Relaxed structures: PtCu3

Hydrostatic pressure was applied to PtCu3. The atoms and the lattice relaxed at each pressure.

PtCu3 (Pm-3m), relaxed in revTPSS (VASP):
{"group": "Pm-3m", "cell": {"a": 3.668}, "sites": [["Cu", "3c", 0, 0.5, 0.5], ["Pt", "1a", 0, 0, 0]]}

PtCu3 (Pm-3m), relaxed in revPBE (SIESTA):
{"group": "Pm-3m", "cell": {"a": 3.756}, "sites": [["Cu", "3c", 0, 0.5, 0.5], ["Pt", "1a", 0, 0, 0]]}

PtCu3 (Pm-3m), at 2.5 GPa, relaxed in PBE (VASP):
{"group": "Pm-3m", "cell": {"a": 3.712}, "sites": [["Cu", "3c", 0, 0.5, 0.5], ["Pt", "1a", 0, 0, 0]]}

PtCu3 (Pm-3m), at 2.5 GPa, relaxed in PBEsol (Quantum ESPRESSO):
{"group": "Pm-3m", "cell": {"a": 3.651}, "sites": [["Cu", "3c", 0, 0.5, 0.5], ["Pt", "1a", 0, 0, 0]]}

PtCu3 (Pm-3m), at 2.5 GPa, relaxed in revTPSS (VASP):
{"group": "Pm-3m", "cell": {"a": 3.653}, "sites": [["Cu", "3c", 0, 0.5, 0.5], ["Pt", "1a", 0, 0, 0]]}

PtCu3 (Pm-3m), at 2.5 GPa, relaxed in revPBE (SIESTA):
{"group": "Pm-3m", "cell": {"a": 3.736}, "sites": [["Cu", "3c", 0, 0.5, 0.5], ["Pt", "1a", 0, 0, 0]]}

PtCu3 (Pm-3m), at 5 GPa, relaxed in PBE (VASP):
{"group": "Pm-3m", "cell": {"a": 3.695}, "sites": [["Cu", "3c", 0, 0.5, 0.5], ["Pt", "1a", 0, 0, 0]]}

PtCu3 (Pm-3m), at 5 GPa, relaxed in PBEsol (Quantum ESPRESSO):
{"group": "Pm-3m", "cell": {"a": 3.636}, "sites": [["Cu", "3c", 0, 0.5, 0.5], ["Pt", "1a", 0, 0, 0]]}

PtCu3 (Pm-3m), at 5 GPa, relaxed in revTPSS (VASP):
{"group": "Pm-3m", "cell": {"a": 3.639}, "sites": [["Cu", "3c", 0, 0.5, 0.5], ["Pt", "1a", 0, 0, 0]]}

PtCu3 (Pm-3m), at 5 GPa, relaxed in revPBE (SIESTA):
{"group": "Pm-3m", "cell": {"a": 3.715}, "sites": [["Cu", "3c", 0, 0.5, 0.5], ["Pt", "1a", 0, 0, 0]]}

PtCu3 (Pm-3m), at 7.5 GPa, relaxed in PBE (VASP):
{"group": "Pm-3m", "cell": {"a": 3.68}, "sites": [["Cu", "3c", 0, 0.5, 0.5], ["Pt", "1a", 0, 0, 0]]}

PtCu3 (Pm-3m), at 7.5 GPa, relaxed in PBEsol (Quantum ESPRESSO):
{"group": "Pm-3m", "cell": {"a": 3.626}, "sites": [["Cu", "3c", 0, 0.5, 0.5], ["Pt", "1a", 0, 0, 0]]}

PtCu3 (Pm-3m), at 7.5 GPa, relaxed in revTPSS (VASP):
{"group": "Pm-3m", "cell": {"a": 3.626}, "sites": [["Cu", "3c", 0, 0.5, 0.5], ["Pt", "1a", 0, 0, 0]]}

PtCu3 (Pm-3m), at 7.5 GPa, relaxed in revPBE (SIESTA):
{"group": "Pm-3m", "cell": {"a": 3.7}, "sites": [["Cu", "3c", 0, 0.5, 0.5], ["Pt", "1a", 0, 0, 0]]}
